Computed properties of ZrAu8 (I4/mmm)

This crystal was derived from TiAu8 (I4/mmm) by replacing Ti by Zr.

How was it computed?
We optimised the atoms and lattice with plane-wave r2SCAN in VASP, keeping the symmetry. We then ran the hybrid HSE06 (VASP) on the result. For comparison we relaxed it with PBEsol (Quantum ESPRESSO).

Computing times, on virtual CPUs of a shared AMD EPYC server
Method | k-points | One run
r2SCAN (VASP) | 8×8×8 | not given
r2SCAN (GPAW) | 8×8×8 | 6.8 min on 8 CPUs
PBEsol (Quantum ESPRESSO) | 8×8×8 | not given
TM (VASP) | 8×8×8 | not given
HSE06 (VASP) | 8×8×8 | not given
One run is the wall time to compute the 9-atom cell from scratch, at fixed geometry with those k-points, plus any analysis of its bands, orbitals and charges, which differs between methods. HSE06 (VASP) takes its exact exchange from every second k-point along each axis.

HSE06 tends to make a metal's bands too wide and its moments too large, so a GGA is often nearer to measurement. The density of states is a broadened average over interpolated bands, and can be 20% or more from the value at the Fermi level itself.

Where are the atoms?
The crystal is tetragonal (I4/mmm). Its primitive cell in JSON:
{"lattice_angstrom": [[-4.4787, 4.4787, 2.0246], [4.4787, -4.4787, 2.0246], [4.4787, 4.4787, -2.0246]], "species": ["Zr", "Au", "Au", "Au", "Au", "Au", "Au", "Au", "Au"], "fractional": [[0.0, 0.0, 0.0], [0.3364, 0.3364, 0.6728], [0.6636, 0.6636, 0.3272], [0.3364, 0.6636, 0.0], [0.6636, 0.3364, 0.0], [0.0, 0.3309, 0.3309], [0.0, 0.6691, 0.6691], [0.3309, 0.0, 0.3309], [0.6691, 0.0, 0.6691]]}

What does the calculation predict?
Method | Formation energy (eV/atom) | Volume per atom (Å³) | Density of states at E_F (states/eV per atom)
r2SCAN | −0.190 | 18.05 | 0.49
HSE06 | n/a | n/a | 0.40
PBEsol | −0.188 | 17.42 | 0.53

It has no band gap in r2SCAN, and the states at the Fermi level are mainly Au d and Zr d. It has none in HSE06 either.

What is known of its stability?
At 0 K, the machine-learned potential MACE-MPA-0 finds no imaginary vibration in a supercell of 72 atoms.